Relaxed structures: HfS2

In HfS2, one S atom in 18 was replaced by N or Cl. All runs used one cell of 27 atoms, in which the atoms and the lattice relaxed.

N substituting for S in HfS2 (P-3m1), 1 in 18, relaxed in r2SCAN+D3(BJ):
{"group": "R3m", "cell": {"a": 10.848, "c": 17.288}, "sites": [["Hf", "9b", 0.2032, 0.1016, 0.7728], ["Hf", "9b", 0.2206, 0.1103, 0.4452], ["Hf", "9b", 0.2215, 0.4429, 0.7757], ["N", "3a", 0, 0, 0.7312], ["S", "3a", 0, 0, 0.0265], ["S", "3a", 0, 0, 0.3601], ["S", "9b", 0.1055, 0.5528, 0.5286], ["S", "9b", 0.1082, 0.5541, 0.1921], ["S", "9b", 0.1109, 0.2218, 0.1926], ["S", "18c", 0.0018, 0.3347, 0.3602]]}

N substituting for S in HfS2 (P-3m1), 1 in 18, relaxed in PBE+D3(BJ):
{"group": "R3m", "cell": {"a": 10.782, "c": 17.001}, "sites": [["Hf", "9b", 0.2044, 0.1022, 0.7722], ["Hf", "9b", 0.2207, 0.1103, 0.4455], ["Hf", "9b", 0.2216, 0.4431, 0.7758], ["N", "3a", 0, 0, 0.7286], ["S", "3a", 0, 0, 0.024], ["S", "3a", 0, 0, 0.3579], ["S", "9b", 0.1057, 0.5529, 0.5308], ["S", "9b", 0.1075, 0.5537, 0.1948], ["S", "9b", 0.1108, 0.2215, 0.1955], ["S", "18c", 0.001, 0.3339, 0.3576]]}

N substituting for S in HfS2 (P-3m1), 1 in 18, relaxed in r2SCAN+rVV10:
{"group": "R3m", "cell": {"a": 10.85, "c": 17.292}, "sites": [["Hf", "9b", 0.2033, 0.1017, 0.7729], ["Hf", "9b", 0.2206, 0.1103, 0.4451], ["Hf", "9b", 0.2215, 0.443, 0.7756], ["N", "3a", 0, 0, 0.7312], ["S", "3a", 0, 0, 0.0264], ["S", "3a", 0, 0, 0.36], ["S", "9b", 0.1054, 0.5527, 0.5287], ["S", "9b", 0.1082, 0.5541, 0.1922], ["S", "9b", 0.1109, 0.2218, 0.1928], ["S", "18c", 0.0018, 0.3347, 0.3601]]}

Cl substituting for S in HfS2 (P-3m1), 1 in 18, relaxed in r2SCAN+D3(BJ):
{"group": "R3m", "cell": {"a": 10.853, "c": 17.716}, "sites": [["Cl", "3a", 0, 0, 0.6954], ["Hf", "9b", 0.2168, 0.4336, 0.4491], ["Hf", "9b", 0.2215, 0.1108, 0.1114], ["Hf", "9b", 0.2216, 0.4431, 0.1079], ["S", "3a", 0, 0, 0.0294], ["S", "3a", 0, 0, 0.3609], ["S", "9b", 0.109, 0.2181, 0.5267], ["S", "9b", 0.1098, 0.5549, 0.8588], ["S", "9b", 0.1101, 0.2202, 0.859], ["S", "18c", 0.0032, 0.3357, 0.3626]]}

Cl substituting for S in HfS2 (P-3m1), 1 in 18, relaxed in r2SCAN+rVV10:
{"group": "R3m", "cell": {"a": 10.855, "c": 17.712}, "sites": [["Cl", "3a", 0, 0, 0.0287], ["Hf", "9b", 0.2168, 0.4337, 0.7825], ["Hf", "9b", 0.2215, 0.1108, 0.4447], ["Hf", "9b", 0.2216, 0.4431, 0.4412], ["S", "3a", 0, 0, 0.3626], ["S", "3a", 0, 0, 0.694], ["S", "9b", 0.109, 0.218, 0.8602], ["S", "9b", 0.1098, 0.5549, 0.1922], ["S", "9b", 0.1101, 0.2203, 0.1925], ["S", "18c", 0.0033, 0.3358, 0.6958]]}
